Trigonal HfWMoC3 from first principles

HfWMoC3 was built from HfWVC3 (P3m1; itself made from TiWTaC3 by substitution) by replacing V by Mo.

Method
Structure relaxed by PBEsol in a DFT program. Relaxed separately: the machine-learned potential PET-OMAD-S.

Computing times, on virtual CPUs of a shared Intel Xeon (Granite Rapids) server
Method | k-points | One run
PBEsol | 14×14×5 | 59 s on 1 CPU
r2SCAN | 14×14×5 | 2.1 min on 2 CPUs
PET-OMAD-S | n/a | under 1 s on 1 CPU
One run is the wall time to compute the 6-atom cell from scratch, at fixed geometry with those k-points, plus any analysis of its bands, orbitals and charges, which differs between methods.

A machine-learned potential finds that this structure, once disturbed, distorts and gains at least 10 meV per atom. The formation energy's elemental references include diamond-cubic C. The plasma energy is the unscreened one, from the bands' slopes on the Fermi surface, which was sampled on a fine grid of its own, and not on the k-mesh. It is not the plasmon's energy, which is shifted by transitions between bands. Among metals that have been measured, Drude fits to optical data mostly come within 10% of such values for simple and noble metals. They are up to about 40% lower for transition metals and their compounds, and lower still for strongly correlated ones. The mean over directions is a root mean square. Spin-orbit coupling can matter with Hf and W: in tests on metals with 5d elements, it lowered the plasma energy by 5% typically and 17% at most. The product ρλ of resistivity and mean free path follows from the Fermi surface alone, which was sampled on a fine grid of its own, and not on the k-mesh. It assumes one mean free path λ for all electrons, and gives neither ρ nor λ by itself. The smaller it is, the less resistivity a thin film's or wire's surfaces add. As a guide to real films it is rough: among metals that have been measured, fits to resistivity against thickness match it for some, and are larger for most, at times tenfold. The mean over directions is a harmonic one. Spin-orbit coupling can matter with Hf and W: in tests on W and Pt, it raised ρλ by 10 to 25%.

Structure
The crystal is trigonal, P3m1 (No. 156), with a = 3.118 Å, c = 7.678 Å. Its sites are C 1b (1/3, 2/3, 0.679), 1a (0, 0, 0.998), 1c (2/3, 1/3, 0.322); Mo 1b (1/3, 2/3, 0.163); Hf 1a (0, 0, 0.499); W 1c (2/3, 1/3, 0.839).

Properties
Property | Method and value
Formation energy (eV/atom) | PBEsol gives −0.287, PET-OMAD-S gives −0.283
Volume per atom (Å³) | PBEsol gives 10.77, PET-OMAD-S gives 10.83
Drude plasma energy (mean over directions), in eV | PBEsol gives 5.27
Resistivity times mean free path, ρλ (mean over directions), in 10⁻¹⁶ Ω m² | PBEsol gives 8.9

It has no band gap in PBEsol, and the states at the Fermi level are mainly Mo d and W d.

Stability
At 0 K, PBEsol finds no imaginary vibration at the zone centre, though PET-OMAD-S finds it unstable, with imaginary vibration in a supercell of 24 atoms (down to 132i cm⁻¹).